Relaxed structures: CaWO4

The amount of Sn in CaWO4 was varied, by putting it in place of one Ca atom in cells of 48 and 24 atoms. In each cell the atoms and the lattice relaxed.

CaWO4 (I41/a), relaxed in r2SCAN+SOC:
{"group": "I4_1/a", "origin": 2, "cell": {"a": 5.242, "c": 11.343}, "sites": [["Ca", "4a", 0, 0.25, 0.125], ["O", "16f", 0.1532, 0.4914, 0.7109], ["W", "4b", 0, 0.25, 0.625]]}

CaWO4 (I41/a), relaxed in r2SCANh:
{"group": "I4_1/a", "origin": 2, "cell": {"a": 5.235, "c": 11.319}, "sites": [["Ca", "4a", 0, 0.25, 0.125], ["O", "16f", 0.1532, 0.4908, 0.7109], ["W", "4b", 0, 0.25, 0.625]]}

Sn substituting for Ca in CaWO4 (I41/a), 12.5% Sn, relaxed in HSE06:
{"group": "I-4", "cell": {"a": 7.474, "c": 22.933}, "sites": [["Ca", "2a", 0, 0, 0], ["Ca", "2b", 0, 0, 0.5], ["Ca", "2c", 0, 0.5, 0.25], ["Ca", "8g", 0.2494, 0.2503, 0.1243], ["O", "8g", 0.0437, 0.6951, 0.4576], ["O", "8g", 0.0441, 0.6943, 0.9576], ["O", "8g", 0.0479, 0.1906, 0.706], ["O", "8g", 0.0496, 0.1949, 0.2085], ["O", "8g", 0.0523, 0.7938, 0.0809], ["O", "8g", 0.0549, 0.7961, 0.5816], ["O", "8g", 0.0564, 0.299, 0.3339], ["O", "8g", 0.057, 0.2894, 0.8348], ["Sn", "2d", 0, 0.5, 0.75], ["W", "4e", 0, 0, 0.2502], ["W", "4f", 0, 0.5, 0.0001], ["W", "8g", 0.2478, 0.748, 0.1229]]}

Sn substituting for Ca in CaWO4 (I41/a), 12.5% Sn, relaxed in PBEsol:
{"group": "I-4", "cell": {"a": 7.415, "c": 22.615}, "sites": [["Ca", "2a", 0, 0, 0], ["Ca", "2b", 0, 0, 0.5], ["Ca", "2c", 0, 0.5, 0.25], ["Ca", "8g", 0.2493, 0.7496, 0.3755], ["O", "8g", 0.0399, 0.699, 0.4565], ["O", "8g", 0.0403, 0.6976, 0.9565], ["O", "8g", 0.0461, 0.1935, 0.7056], ["O", "8g", 0.0479, 0.7911, 0.0797], ["O", "8g", 0.0487, 0.1995, 0.2075], ["O", "8g", 0.0503, 0.7936, 0.5808], ["O", "8g", 0.0533, 0.2971, 0.3332], ["O", "8g", 0.0548, 0.2857, 0.8338], ["Sn", "2d", 0, 0.5, 0.75], ["W", "4e", 0, 0, 0.2494], ["W", "4f", 0, 0.5, 0.0002], ["W", "8g", 0.2476, 0.2524, 0.3776]]}

Sn substituting for Ca in CaWO4 (I41/a), 12.5% Sn, relaxed in r2SCAN:
{"group": "I-4", "cell": {"a": 7.445, "c": 22.796}, "sites": [["Ca", "2a", 0, 0, 0], ["Ca", "2b", 0, 0, 0.5], ["Ca", "2c", 0, 0.5, 0.25], ["Ca", "8g", 0.2495, 0.7495, 0.3755], ["O", "8g", 0.0414, 0.6975, 0.4571], ["O", "8g", 0.0418, 0.6964, 0.957], ["O", "8g", 0.0468, 0.1923, 0.7058], ["O", "8g", 0.0491, 0.1977, 0.208], ["O", "8g", 0.0496, 0.7922, 0.0803], ["O", "8g", 0.052, 0.7947, 0.5813], ["O", "8g", 0.0545, 0.2979, 0.3336], ["O", "8g", 0.0557, 0.2873, 0.8342], ["Sn", "2d", 0, 0.5, 0.75], ["W", "4e", 0, 0, 0.2498], ["W", "4f", 0, 0.5, 0.0001], ["W", "8g", 0.2477, 0.2523, 0.3774]]}

Sn substituting for Ca in CaWO4 (I41/a), 12.5% Sn, relaxed in r2SCANh:
{"group": "I-4", "cell": {"a": 7.433, "c": 22.752}, "sites": [["Ca", "2a", 0, 0, 0], ["Ca", "2b", 0, 0, 0.5], ["Ca", "2c", 0, 0.5, 0.25], ["Ca", "8g", 0.2494, 0.2504, 0.1244], ["O", "8g", 0.0417, 0.697, 0.4572], ["O", "8g", 0.0421, 0.6961, 0.9571], ["O", "8g", 0.0463, 0.192, 0.7057], ["O", "8g", 0.0486, 0.1972, 0.2081], ["O", "8g", 0.0504, 0.7921, 0.0805], ["O", "8g", 0.0528, 0.7945, 0.5813], ["O", "8g", 0.0546, 0.2977, 0.3336], ["O", "8g", 0.0558, 0.2873, 0.8342], ["Sn", "2d", 0, 0.5, 0.75], ["W", "4e", 0, 0, 0.2499], ["W", "4f", 0, 0.5, 0.0001], ["W", "8g", 0.2478, 0.2522, 0.3772]]}

Sn substituting for Ca in CaWO4 (I41/a), 25% Sn, relaxed in HSE06:
24
Lattice="-2.654 -2.6531 -5.761 2.654 2.6531 -5.761 5.3117 -5.3099 0" pbc="T T T"
O 3.941 -4.529 -9.595
O 1.397 -0.754 -9.649
W 2.657 -5.309 -8.638
Sn 0.001 -2.654 -8.612
O 3.428 -1.293 -7.687
O 1.882 1.291 -7.687
O 3.427 -6.561 -7.63
O 1.887 -4.057 -7.63
O 4.517 -4.016 -6.749
O 0.808 -1.239 -6.711
W 5.286 -5.284 -5.767
Ca 2.666 -2.654 -5.758
Ca 7.956 -2.657 -5.758
O 4.02 -6.068 -4.795
O 1.293 -4.55 -4.795
O 4.081 -0.841 -4.804
O 1.229 0.839 -4.804
O 1.259 -1.901 -3.888
O 4.026 -3.436 -3.834
Ca 2.657 -5.309 -2.885
W 0.001 -2.654 -2.881
O 3.451 -3.949 -0.988
O 1.848 -1.416 -0.95
W 2.681 -2.681 -0.006

Sn substituting for Ca in CaWO4 (I41/a), 25% Sn, relaxed in PBEsol:
24
Lattice="-2.6307 -2.6336 -5.6744 2.6307 2.6336 -5.6744 5.2659 -5.2717 0" pbc="T T T"
O 3.92 -4.455 -9.482
O 1.381 -0.781 -9.516
W 2.632 -0.001 -8.495
O 3.43 -6.508 -7.503
O 1.838 -4.033 -7.503
O 3.431 -1.298 -7.545
O 1.833 1.296 -7.545
O 4.452 -3.974 -6.663
O 0.844 -1.217 -6.629
Ca 2.631 -7.897 -5.676
W 5.241 -5.241 -5.674
Ca 2.637 -2.645 -5.676
W 5.288 -0.033 -5.674
O 3.979 -6.061 -4.706
O 1.289 -4.48 -4.706
O 4.038 -0.871 -4.692
O 1.226 0.869 -4.692
O 3.979 -3.452 -3.808
O 1.252 -1.855 -3.841
W 5.265 -2.637 -2.855
Ca 2.634 -5.271 -2.842
Sn 2.632 -0.001 -2.84
O 3.447 -3.933 -0.989
O 1.789 -1.419 -0.955

Sn substituting for Ca in CaWO4 (I41/a), 25% Sn, relaxed in r2SCAN:
24
Lattice="-2.6448 -2.6435 -5.7203 2.6448 2.6435 -5.7203 5.2861 -5.2835 0" pbc="T T T"
O 1.388 -0.773 -9.59
O 3.93 -4.481 -9.545
Sn -0.001 -2.643 -8.574
W 2.644 0.001 -8.578
O 3.425 -6.528 -7.571
O 1.859 -4.041 -7.571
O 3.431 -1.293 -7.622
O 1.856 1.295 -7.622
O 4.482 -3.988 -6.706
O 0.828 -1.226 -6.672
W 5.262 -5.256 -5.717
Ca 2.649 -2.647 -5.721
W 5.312 -0.026 -5.717
O 3.994 -6.065 -4.751
O 1.29 -4.504 -4.751
O 4.057 -0.856 -4.745
O 1.231 0.858 -4.745
O 1.255 -1.869 -3.87
O 3.999 -3.444 -3.824
Ca 2.642 -5.284 -2.864
W 5.287 -2.641 -2.872
O 3.447 -3.937 -0.986
O 1.815 -1.415 -0.951
Ca 5.28 -5.278 -0.001

Sn substituting for Ca in CaWO4 (I41/a), 25% Sn, relaxed in r2SCAN+SOC:
24
Lattice="-2.6427 -2.6422 -5.7236 2.6427 2.6422 -5.7236 5.2875 -5.2865 0" pbc="T T T"
O 1.389 -0.771 -9.594
O 3.931 -4.488 -9.545
Sn 0.001 -2.643 -8.569
W 2.643 -0.001 -8.581
O 3.429 -6.532 -7.574
O 1.86 -4.04 -7.574
O 3.431 -1.294 -7.627
O 1.855 1.293 -7.627
O 4.481 -3.992 -6.711
O 0.826 -1.232 -6.677
W 5.262 -5.261 -5.727
Ca 2.652 -2.646 -5.722
Ca 7.922 -2.641 -5.722
O 3.996 -6.064 -4.756
O 1.292 -4.508 -4.756
O 4.059 -0.855 -4.756
O 1.228 0.854 -4.756
O 1.255 -1.873 -3.871
O 4 -3.442 -3.821
Ca 2.644 -5.286 -2.866
W 5.287 -2.644 -2.866
O 3.45 -3.938 -0.987
O 1.818 -1.411 -0.954
W 2.669 -2.669 -0.003

Sn substituting for Ca in CaWO4 (I41/a), 25% Sn, relaxed in r2SCANh:
24
Lattice="-2.6418 -2.6383 -5.7144 2.6418 2.6383 -5.7144 5.2842 -5.2772 0" pbc="T T T"
O 1.393 -0.768 -9.581
O 3.925 -4.483 -9.526
W 2.642 0 -8.57
Sn 0 -2.638 -8.536
O 3.426 -6.521 -7.561
O 1.859 -4.033 -7.561
O 3.43 -1.288 -7.616
O 1.854 1.288 -7.616
O 4.476 -3.989 -6.702
O 0.822 -1.232 -6.669
W 5.257 -5.253 -5.72
Ca 2.653 -2.638 -5.711
Ca 7.915 -2.639 -5.711
O 3.995 -6.051 -4.75
O 1.29 -4.503 -4.75
O 4.066 -0.853 -4.754
O 1.217 0.853 -4.754
O 1.249 -1.871 -3.867
O 4.001 -3.433 -3.812
Ca 2.642 -5.277 -2.861
W 5.284 -2.639 -2.859
O 3.45 -3.927 -0.988
O 1.82 -1.406 -0.954
W 2.67 -2.663 -0.006
